Relaxed structures: Ag2HgSnSe2Te2

In Ag2HgSnSe2Te2, every Sn atom was replaced by Si, Ge or Pb. Each began in the structure of Ag2HgSnSe2Te2, and the atoms and the lattice relaxed within its symmetry.

Ag2HgSnSe2Te2 (Fmm2), relaxed in vdW-DF3-opt1 (Quantum ESPRESSO):
{"group": "Fmm2", "cell": {"a": 8.745, "b": 8.963, "c": 12.443}, "sites": [["Ag", "8b", 0.25, 0.25, 0.0025], ["Hg", "4a", 0, 0, 0.234], ["Se", "8d", 0.2421, 0, 0.6089], ["Sn", "4a", 0, 0, 0.7318], ["Te", "8c", 0, 0.246, 0.8686]]}

Ag2HgSnSe2Te2 (Fmm2), relaxed in LDA (CP2K):
{"group": "Fmm2", "cell": {"a": 8.632, "b": 8.837, "c": 12.325}, "sites": [["Ag", "8b", 0.25, 0.25, 0.0025], ["Hg", "4a", 0, 0, 0.2332], ["Se", "8d", 0.2422, 0, 0.6094], ["Sn", "4a", 0, 0, 0.7322], ["Te", "8c", 0, 0.2462, 0.8684]]}

Ag2HgSiSe2Te2 (Fmm2), relaxed in LDA (CP2K):
{"group": "Fmm2", "cell": {"a": 8.443, "b": 8.663, "c": 11.939}, "sites": [["Ag", "8b", 0.25, 0.25, 0.0028], ["Hg", "4a", 0, 0, 0.2399], ["Se", "8d", 0.2234, 0, 0.6164], ["Si", "4a", 0, 0, 0.7271], ["Te", "8c", 0, 0.2252, 0.8602]]}

Ag2HgGeSe2Te2 (Fmm2), relaxed in LDA (CP2K):
{"group": "Fmm2", "cell": {"a": 8.501, "b": 8.722, "c": 12.044}, "sites": [["Ag", "8b", 0.25, 0.25, 0.003], ["Ge", "4a", 0, 0, 0.7304], ["Hg", "4a", 0, 0, 0.2353], ["Se", "8d", 0.2295, 0, 0.6137], ["Te", "8c", 0, 0.2334, 0.8633]]}

Ag2HgPbSe2Te2 (Fmm2), relaxed in PBEsol (our DFT code):
{"group": "Fmm2", "cell": {"a": 8.804, "b": 8.986, "c": 12.459}, "sites": [["Ag", "8b", 0.25, 0.25, 0.0015], ["Hg", "4a", 0, 0, 0.2313], ["Pb", "4a", 0, 0, 0.7336], ["Se", "8d", 0.2469, 0, 0.1052], ["Te", "8c", 0, 0.2422, 0.3737]]}

Ag2HgPbSe2Te2 (Fmm2), relaxed in vdW-DF3-opt1 (Quantum ESPRESSO):
{"group": "Fmm2", "cell": {"a": 8.829, "b": 9.046, "c": 12.523}, "sites": [["Ag", "8b", 0.25, 0.25, 0.0029], ["Hg", "4a", 0, 0, 0.2306], ["Pb", "4a", 0, 0, 0.7335], ["Se", "8d", 0.2477, 0, 0.1048], ["Te", "8c", 0, 0.2427, 0.3732]]}

Ag2HgPbSe2Te2 (Fmm2), relaxed in LDA (CP2K):
{"group": "Fmm2", "cell": {"a": 8.702, "b": 8.901, "c": 12.379}, "sites": [["Ag", "8b", 0.25, 0.25, 0.0027], ["Hg", "4a", 0, 0, 0.2311], ["Pb", "4a", 0, 0, 0.7332], ["Se", "8d", 0.2497, 0, 0.1061], ["Te", "8c", 0, 0.2455, 0.3719]]}

Ag2HgGeSe2Te2 (Fmm2), held on the lattice of Ag2HgSnSe2Te2, relaxed in r2SCAN (our DFT code):
{"group": "Fmm2", "cell": {"a": 8.758, "b": 9.0, "c": 12.604}, "sites": [["Ag", "8b", 0.25, 0.25, 0.001], ["Ge", "4a", 0, 0, 0.7265], ["Hg", "4a", 0, 0, 0.2456], ["Se", "8d", 0.226, 0, 0.6163], ["Te", "8c", 0, 0.2278, 0.8596]]}

Ag2HgGeSe2Te2 (Fmm2), held on the lattice of Ag2HgSnSe2Te2, relaxed in PBEsol (our DFT code):
{"group": "Fmm2", "cell": {"a": 8.709, "b": 8.906, "c": 12.393}, "sites": [["Ag", "8b", 0.25, 0.25, 0.0008], ["Ge", "4a", 0, 0, 0.7289], ["Hg", "4a", 0, 0, 0.2402], ["Se", "8d", 0.2288, 0, 0.6144], ["Te", "8c", 0, 0.2316, 0.8631]]}

Ag2HgGeSe2Te2 (Fmm2), held on the lattice of Ag2HgSnSe2Te2, relaxed in LDA (CP2K):
{"group": "Fmm2", "cell": {"a": 8.632, "b": 8.837, "c": 12.325}, "sites": [["Ag", "8b", 0.25, 0.25, 0.0022], ["Ge", "4a", 0, 0, 0.7297], ["Hg", "4a", 0, 0, 0.2369], ["Se", "8d", 0.2288, 0, 0.6144], ["Te", "8c", 0, 0.2326, 0.8631]]}
